Relaxed structures: Sr2TiRuO6

In Sr2TiRuO6, a fraction x of the Sr atoms was replaced by Ba. Every composition used one cell of 10 atoms with 2 of these sites, and the atoms and the lattice relaxed.

Sr2TiRuO6 (Fm-3m), spin-polarized, relaxed in AM05 (VASP):
{"group": "Fm-3m", "cell": {"a": 7.806}, "sites": [["O", "24e", 0, 0, 0.2492], ["Ru", "4b", 0, 0, 0.5], ["Sr", "8c", 0.25, 0.25, 0.25], ["Ti", "4a", 0, 0, 0]]}

Sr2TiRuO6 (Fm-3m), spin-polarized, relaxed in MS-PBEl (VASP):
{"group": "Fm-3m", "cell": {"a": 7.899}, "sites": [["O", "24e", 0, 0, 0.2486], ["Ru", "4b", 0, 0, 0.5], ["Sr", "8c", 0.25, 0.25, 0.25], ["Ti", "4a", 0, 0, 0]]}

Sr2TiRuO6 (Fm-3m), spin-polarized, relaxed in r2SCAN+D3(BJ)-ATM (our DFT code):
{"group": "Fm-3m", "cell": {"a": 7.816}, "sites": [["O", "24e", 0, 0, 0.2486], ["Ru", "4b", 0, 0, 0.5], ["Sr", "8c", 0.25, 0.25, 0.25], ["Ti", "4a", 0, 0, 0]]}

Sr2TiRuO6 (Fm-3m), spin-polarized, relaxed in HSE03 (our DFT code):
{"group": "Fm-3m", "cell": {"a": 7.804}, "sites": [["O", "24e", 0, 0, 0.2487], ["Ru", "4b", 0, 0, 0.5], ["Sr", "8c", 0.25, 0.25, 0.25], ["Ti", "4a", 0, 0, 0]]}

BaSrTiRuO6 (F-43m), spin-polarized, relaxed in r2SCAN (our DFT code):
{"group": "F-43m", "cell": {"a": 7.916}, "sites": [["Ba", "4d", 0.25, 0.25, 0.75], ["O", "24f", 0, 0, 0.2486], ["Ru", "4b", 0, 0, 0.5], ["Sr", "4c", 0.25, 0.25, 0.25], ["Ti", "4a", 0, 0, 0]]}

BaSrTiRuO6 (F-43m), spin-polarized, relaxed in PBEsol (our DFT code):
{"group": "F-43m", "cell": {"a": 7.867}, "sites": [["Ba", "4d", 0.25, 0.25, 0.75], ["O", "24f", 0, 0, 0.2488], ["Ru", "4b", 0, 0, 0.5], ["Sr", "4c", 0.25, 0.25, 0.25], ["Ti", "4a", 0, 0, 0]]}

BaSrTiRuO6 (F-43m), spin-polarized, relaxed in AM05 (VASP):
{"group": "F-43m", "cell": {"a": 7.88}, "sites": [["Ba", "4d", 0.25, 0.25, 0.75], ["O", "24f", 0, 0, 0.2492], ["Ru", "4b", 0, 0, 0.5], ["Sr", "4c", 0.25, 0.25, 0.25], ["Ti", "4a", 0, 0, 0]]}

BaSrTiRuO6 (F-43m), spin-polarized, relaxed in MS-PBEl (VASP):
{"group": "F-43m", "cell": {"a": 7.975}, "sites": [["Ba", "4d", 0.25, 0.25, 0.75], ["O", "24f", 0, 0, 0.2485], ["Ru", "4b", 0, 0, 0.5], ["Sr", "4c", 0.25, 0.25, 0.25], ["Ti", "4a", 0, 0, 0]]}

BaSrTiRuO6 (F-43m), spin-polarized, relaxed in r2SCAN+D3(BJ)-ATM (our DFT code):
{"group": "F-43m", "cell": {"a": 7.9}, "sites": [["Ba", "4d", 0.25, 0.25, 0.75], ["O", "24f", 0, 0, 0.2486], ["Ru", "4b", 0, 0, 0.5], ["Sr", "4c", 0.25, 0.25, 0.25], ["Ti", "4a", 0, 0, 0]]}

BaSrTiRuO6 (F-43m), spin-polarized, relaxed in HSE06 (our DFT code):
{"group": "F-43m", "cell": {"a": 7.88}, "sites": [["Ba", "4d", 0.25, 0.25, 0.75], ["O", "24f", 0, 0, 0.2487], ["Ru", "4b", 0, 0, 0.5], ["Sr", "4c", 0.25, 0.25, 0.25], ["Ti", "4a", 0, 0, 0]]}

BaSrTiRuO6 (F-43m), spin-polarized, relaxed in HSE03 (our DFT code):
{"group": "F-43m", "cell": {"a": 7.884}, "sites": [["Ba", "4d", 0.25, 0.25, 0.75], ["O", "24f", 0, 0, 0.2487], ["Ru", "4b", 0, 0, 0.5], ["Sr", "4c", 0.25, 0.25, 0.25], ["Ti", "4a", 0, 0, 0]]}

Ba2TiRuO6 (Fm-3m), spin-polarized, relaxed in AM05 (VASP):
{"group": "Fm-3m", "cell": {"a": 7.947}, "sites": [["Ba", "8c", 0.25, 0.25, 0.25], ["O", "24e", 0, 0, 0.2493], ["Ru", "4b", 0, 0, 0.5], ["Ti", "4a", 0, 0, 0]]}

Ba2TiRuO6 (Fm-3m), spin-polarized, relaxed in HSE06 (our DFT code):
{"group": "Fm-3m", "cell": {"a": 7.954}, "sites": [["Ba", "8c", 0.25, 0.25, 0.25], ["O", "24e", 0, 0, 0.2487], ["Ru", "4b", 0, 0, 0.5], ["Ti", "4a", 0, 0, 0]]}
